Relaxed structures: K3TaNb2O9

In K3TaNb2O9, one K atom in 6 (site 3 of 3) was replaced by Na, Sr or Ba. All runs used one cell of 30 atoms, in which the atoms and the lattice relaxed.

K3TaNb2O9 (Pm), relaxed in r2SCAN:
{"group": "Pm", "cell": {"a": 4.027, "b": 3.976, "c": 12.084, "beta": 90.15}, "sites": [["K", "1a", 0.5127, 0, 0.4951], ["K", "1a", 0.5144, 0, 0.8287], ["K", "1a", 0.5158, 0, 0.1621], ["Nb", "1b", 0.9986, 0.5, 0.6662], ["Nb", "1b", 0.9992, 0.5, 0.3327], ["O", "1a", 0.0278, 0, 0.9892], ["O", "1a", 0.0326, 0, 0.6564], ["O", "1a", 0.0332, 0, 0.323], ["O", "1b", 0.0273, 0.5, 0.8229], ["O", "1b", 0.0276, 0.5, 0.1556], ["O", "1b", 0.0285, 0.5, 0.4892], ["O", "1b", 0.5286, 0.5, 0.9904], ["O", "1b", 0.5337, 0.5, 0.6574], ["O", "1b", 0.5341, 0.5, 0.324], ["Ta", "1b", 0.0099, 0.5, 0.999]]}

K3TaNb2O9 (Pm), relaxed in PBEsol:
{"group": "Pm", "cell": {"a": 4.01, "b": 3.972, "c": 12.024, "beta": 90.1}, "sites": [["K", "1b", 0.5129, 0.5, 0.4948], ["K", "1b", 0.5152, 0.5, 0.8281], ["K", "1b", 0.5165, 0.5, 0.1621], ["Nb", "1a", 0.0006, 0, 0.665], ["Nb", "1a", 0.0013, 0, 0.3317], ["O", "1a", 0.0273, 0, 0.8234], ["O", "1a", 0.0275, 0, 0.1567], ["O", "1a", 0.0286, 0, 0.49], ["O", "1a", 0.5268, 0, 0.9905], ["O", "1a", 0.5313, 0, 0.6574], ["O", "1a", 0.5317, 0, 0.3243], ["O", "1b", 0.0268, 0.5, 0.9895], ["O", "1b", 0.0317, 0.5, 0.6567], ["O", "1b", 0.0324, 0.5, 0.3235], ["Ta", "1a", 0.0134, 0, 0.998]]}

K3TaNb2O9 (Pm), relaxed in r2SCAN+SOC:
{"group": "Pm", "cell": {"a": 4.027, "b": 3.975, "c": 12.083, "beta": 90.16}, "sites": [["K", "1b", 0.5127, 0.5, 0.4951], ["K", "1b", 0.5143, 0.5, 0.8288], ["K", "1b", 0.5157, 0.5, 0.1621], ["Nb", "1a", 0.9987, 0, 0.6662], ["Nb", "1a", 0.9994, 0, 0.3327], ["O", "1a", 0.0273, 0, 0.8229], ["O", "1a", 0.0275, 0, 0.1555], ["O", "1a", 0.0285, 0, 0.4892], ["O", "1a", 0.5287, 0, 0.9904], ["O", "1a", 0.5337, 0, 0.6575], ["O", "1a", 0.5341, 0, 0.324], ["O", "1b", 0.0278, 0.5, 0.9892], ["O", "1b", 0.0326, 0.5, 0.6565], ["O", "1b", 0.0333, 0.5, 0.323], ["Ta", "1a", 0.0097, 0, 0.999]]}

Na substituting for K (site 3 of 3) in K3TaNb2O9 (Pm), 1 in 6, relaxed in r2SCAN:
30
Lattice="-4.027 3.967 0.0006 4.027 3.967 -0.0006 0.0447 3.967 -12.0298" pbc="T T T"
O 0.181 3.993 -10.146
K -1.915 5.951 -10.088
O 0.181 7.908 -10.146
Na 1.942 5.951 -9.989
O 0.166 5.951 -8.167
O 2.181 7.904 -8.163
O -1.846 7.965 -8.162
O 0.177 9.918 -8.167
Nb 0.02 3.962 -8.053
Nb 0.02 7.939 -8.053
O 0.14 3.966 -6.151
O 0.14 7.935 -6.151
K -1.938 5.951 -6.086
K 2.084 5.951 -6.087
O 0.153 1.984 -4.135
O -1.858 3.967 -4.12
O 2.169 3.967 -4.121
O 0.153 5.951 -4.136
Nb 0.012 3.967 -4.025
Nb 0.012 7.934 -4.025
O 0.127 3.968 -2.123
K -1.945 5.951 -2.053
K 2.084 5.951 -2.059
O 0.127 7.933 -2.123
O 0.124 1.984 -0.116
O -1.885 3.981 -0.092
O 2.142 3.953 -0.092
O 0.137 5.951 -0.112
Ta -3.992 3.965 -0.007
Ta 0.035 3.969 -0.008

Na substituting for K (site 3 of 3) in K3TaNb2O9 (Pm), 1 in 6, relaxed in PBEsol:
30
Lattice="-4.0085 3.9641 -0.0018 4.0085 3.9641 0.0018 0.0373 3.9641 -11.9822" pbc="T T T"
O 0.167 3.985 -10.096
O 0.167 7.908 -10.096
K -1.91 5.946 -10.048
Na 1.965 5.946 -9.959
O 0.16 5.946 -8.127
O 2.156 7.905 -8.123
O -1.852 7.951 -8.124
O 0.162 9.91 -8.127
Nb 0.025 3.96 -8.028
Nb 0.025 7.932 -8.028
O 0.136 3.964 -6.116
K -1.932 5.946 -6.064
K 2.073 5.946 -6.063
O 0.136 7.929 -6.116
O 0.145 1.982 -4.116
O -1.862 3.964 -4.106
O 2.146 3.964 -4.104
O 0.145 5.946 -4.116
Nb 0.018 3.964 -4.021
Nb 0.018 7.928 -4.021
O 0.123 3.965 -2.11
K -1.935 5.946 -2.053
K 2.075 5.946 -2.056
O 0.123 7.928 -2.11
O 0.119 1.982 -0.113
O -1.886 3.976 -0.095
O 2.122 3.952 -0.093
O 0.127 5.946 -0.109
Ta -3.961 3.962 -0.021
Ta 0.048 3.966 -0.019

Na substituting for K (site 3 of 3) in K3TaNb2O9 (Pm), 1 in 6, relaxed in HSE06:
30
Lattice="-4.0215 3.9536 0.0027 4.0215 3.9536 -0.0027 0.051 3.9536 -12.0372" pbc="T T T"
Ta -3.933 7.905 -12.031
Ta 0.089 7.909 -12.033
O 0.183 3.978 -10.157
O 0.183 7.883 -10.157
K -1.907 5.93 -10.086
Na 1.953 5.93 -9.969
O 0.169 5.93 -8.176
O -1.83 7.937 -8.167
O 2.191 7.877 -8.169
O 0.176 9.884 -8.177
Nb 0.019 3.948 -8.046
Nb 0.019 7.913 -8.046
O 0.141 3.953 -6.169
O 0.141 7.908 -6.169
K -1.935 5.93 -6.085
K 2.081 5.93 -6.087
O 0.154 1.977 -4.143
O -1.843 3.954 -4.125
O 2.178 3.954 -4.128
O 0.153 5.93 -4.144
Nb 0.007 3.954 -4.017
Nb 0.007 7.907 -4.017
O 0.126 3.954 -2.141
K 2.081 5.93 -2.058
O 0.126 7.906 -2.141
K -1.943 5.93 -2.05
O 0.123 1.977 -0.124
O 2.142 3.941 -0.096
O -1.879 3.967 -0.094
O 0.136 5.93 -0.119

Sr substituting for K (site 3 of 3) in K3TaNb2O9 (Pm), 1 in 6, relaxed in r2SCAN:
{"group": "I4mm", "cell": {"a": 5.654, "c": 24.041}, "sites": [["K", "2a", 0, 0, 0.0779], ["K", "2a", 0, 0, 0.2423], ["K", "2a", 0, 0, 0.4089], ["K", "2a", 0, 0, 0.5774], ["K", "2a", 0, 0, 0.7416], ["Nb", "4b", 0, 0.5, 0.1597], ["Nb", "4b", 0, 0.5, 0.3252], ["O", "4b", 0, 0.5, 0.0747], ["O", "4b", 0, 0.5, 0.2437], ["O", "4b", 0, 0.5, 0.41], ["O", "8c", 0.2461, 0.2461, 0.8283], ["O", "8c", 0.2462, 0.2462, 0.9907], ["O", "8c", 0.25, 0.25, 0.6594], ["Sr", "2a", 0, 0, 0.9085], ["Ta", "4b", 0, 0.5, 0.4936]]}

Sr substituting for K (site 3 of 3) in K3TaNb2O9 (Pm), 1 in 6, relaxed in PBEsol:
{"group": "I4mm", "cell": {"a": 5.641, "c": 23.971}, "sites": [["K", "2a", 0, 0, 0.0779], ["K", "2a", 0, 0, 0.2422], ["K", "2a", 0, 0, 0.4089], ["K", "2a", 0, 0, 0.5774], ["K", "2a", 0, 0, 0.7415], ["Nb", "4b", 0, 0.5, 0.1596], ["Nb", "4b", 0, 0.5, 0.3253], ["O", "4b", 0, 0.5, 0.075], ["O", "4b", 0, 0.5, 0.2436], ["O", "4b", 0, 0.5, 0.4098], ["O", "8c", 0.246, 0.246, 0.8283], ["O", "8c", 0.2462, 0.2462, 0.9906], ["O", "8c", 0.25, 0.25, 0.1595], ["Sr", "2a", 0, 0, 0.9085], ["Ta", "4b", 0, 0.5, 0.4935]]}

Sr substituting for K (site 3 of 3) in K3TaNb2O9 (Pm), 1 in 6, relaxed in HSE06:
{"group": "I4mm", "cell": {"a": 5.638, "c": 23.987}, "sites": [["K", "2a", 0, 0, 0.0785], ["K", "2a", 0, 0, 0.2421], ["K", "2a", 0, 0, 0.4084], ["K", "2a", 0, 0, 0.5781], ["K", "2a", 0, 0, 0.7414], ["Nb", "4b", 0, 0.5, 0.1598], ["Nb", "4b", 0, 0.5, 0.325], ["O", "4b", 0, 0.5, 0.0747], ["O", "4b", 0, 0.5, 0.2439], ["O", "4b", 0, 0.5, 0.41], ["O", "8c", 0.2461, 0.2461, 0.8284], ["O", "8c", 0.2462, 0.2462, 0.9906], ["O", "8c", 0.25, 0.25, 0.1595], ["Sr", "2a", 0, 0, 0.9077], ["Ta", "4b", 0, 0.5, 0.4936]]}

Ba substituting for K (site 3 of 3) in K3TaNb2O9 (Pm), 1 in 6, relaxed in r2SCAN:
30
Lattice="-4.009 4.0095 -0.0071 4.009 4.0095 0.0071 0.0215 4.0095 -12.067" pbc="T T T"
O 0.105 4.009 -10.162
O 0.105 8.019 -10.162
K -1.9 6.014 -10.131
Ba 2.109 6.014 -10.122
Nb 0.1 4.01 -8.083
O 0.115 6.014 -8.142
O -1.903 8.033 -8.146
Nb 0.1 8.019 -8.083
O 2.106 8.005 -8.139
O 0.087 10.024 -8.142
O 0.098 4.01 -6.13
K -1.907 6.014 -6.099
K 2.102 6.014 -6.071
O 0.098 8.019 -6.13
O 0.093 2.005 -4.107
O -1.912 4.01 -4.112
Nb 0.096 4.01 -4.112
O 2.097 4.009 -4.105
O 0.093 6.014 -4.107
Nb 0.096 8.019 -4.112
K -1.913 6.014 -2.158
O 0.09 4.01 -2.077
K 2.096 6.014 -2.133
O 0.09 8.019 -2.077
O 0.101 2.005 -0.078
Ta -3.921 4.009 -0.133
O -1.918 4.024 -0.082
Ta 0.088 4.01 -0.126
O 2.091 3.995 -0.075
O 0.071 6.014 -0.078

Ba substituting for K (site 3 of 3) in K3TaNb2O9 (Pm), 1 in 6, relaxed in PBEsol:
30
Lattice="-3.9983 3.9984 -0.0071 3.9983 3.9984 0.0071 0.0213 3.9984 -12.0279" pbc="T T T"
O 0.104 3.998 -10.122
K -1.895 5.998 -10.098
Ba 2.104 5.998 -10.089
O 0.104 7.997 -10.122
Nb 0.101 3.998 -8.062
O 0.117 5.998 -8.121
O -1.898 8.013 -8.124
Nb 0.101 7.997 -8.062
O 2.1 7.981 -8.117
O 0.085 9.996 -8.121
O 0.097 3.998 -6.111
K -1.902 5.998 -6.078
K 2.096 5.998 -6.052
O 0.097 7.997 -6.111
O 0.094 1.999 -4.096
O -1.905 3.998 -4.099
Nb 0.092 3.998 -4.098
O 2.093 3.998 -4.092
O 0.094 5.998 -4.096
Nb 0.092 7.997 -4.098
K -1.909 5.998 -2.15
O 0.09 3.998 -2.076
K 2.089 5.998 -2.127
O 0.09 7.997 -2.076
O 0.102 1.999 -0.072
Ta -3.912 3.998 -0.128
O -1.913 4.014 -0.075
Ta 0.087 3.998 -0.121
O 2.086 3.983 -0.068
O 0.071 5.998 -0.072

Ba substituting for K (site 3 of 3) in K3TaNb2O9 (Pm), 1 in 6, relaxed in r2SCAN+SOC:
30
Lattice="-4.0088 4.0086 -0.0071 4.0088 4.0086 0.0071 0.0215 4.0086 -12.0652" pbc="T T T"
O 0.105 4.009 -10.161
O 0.105 8.017 -10.161
K -1.9 6.013 -10.131
Ba 2.109 6.013 -10.122
Nb 0.101 4.009 -8.081
O 0.115 6.013 -8.141
O -1.903 8.031 -8.145
Nb 0.101 8.017 -8.081
O 2.105 8.003 -8.138
O 0.087 10.022 -8.141
O 0.097 4.009 -6.129
K -1.907 6.013 -6.097
K 2.102 6.013 -6.07
O 0.097 8.017 -6.129
O 0.094 2.004 -4.107
O -1.911 4.009 -4.11
Nb 0.096 4.009 -4.109
O 2.097 4.009 -4.103
O 0.094 6.013 -4.107
Nb 0.096 8.017 -4.109
K -1.914 6.013 -2.156
O 0.09 4.009 -2.077
K 2.095 6.013 -2.131
O 0.09 8.017 -2.077
O 0.101 2.004 -0.079
Ta -3.922 4.009 -0.133
O -1.918 4.023 -0.082
Ta 0.087 4.009 -0.126
O 2.091 3.994 -0.075
O 0.072 6.013 -0.079

Ba substituting for K (site 3 of 3) in K3TaNb2O9 (Pm), 1 in 6, relaxed in HSE06:
30
Lattice="-3.9978 3.9969 -0.0071 3.9978 3.9969 0.0071 0.0215 3.9969 -12.0382" pbc="T T T"
O 0.104 3.997 -10.14
K -1.895 5.995 -10.094
Ba 2.103 5.995 -10.083
O 0.104 7.994 -10.14
Nb 0.1 3.997 -8.057
O 0.115 5.995 -8.131
O -1.898 8.008 -8.134
Nb 0.1 7.994 -8.057
O 2.1 7.98 -8.127
O 0.087 9.992 -8.131
O 0.097 3.997 -6.123
K -1.902 5.995 -6.078
O 0.097 7.994 -6.123
K 2.096 5.995 -6.05
O 0.096 1.998 -4.099
O -1.906 3.997 -4.103
Nb 0.095 3.997 -4.1
O 2.092 3.997 -4.096
O 0.096 5.995 -4.099
Nb 0.095 7.994 -4.1
K -1.909 5.995 -2.166
O 0.09 3.997 -2.07
K 2.089 5.995 -2.144
O 0.09 7.994 -2.07
O 0.103 1.998 -0.074
Ta -3.913 3.997 -0.13
O -1.912 4.013 -0.078
Ta 0.085 3.997 -0.123
O 2.085 3.981 -0.071
O 0.07 5.995 -0.074
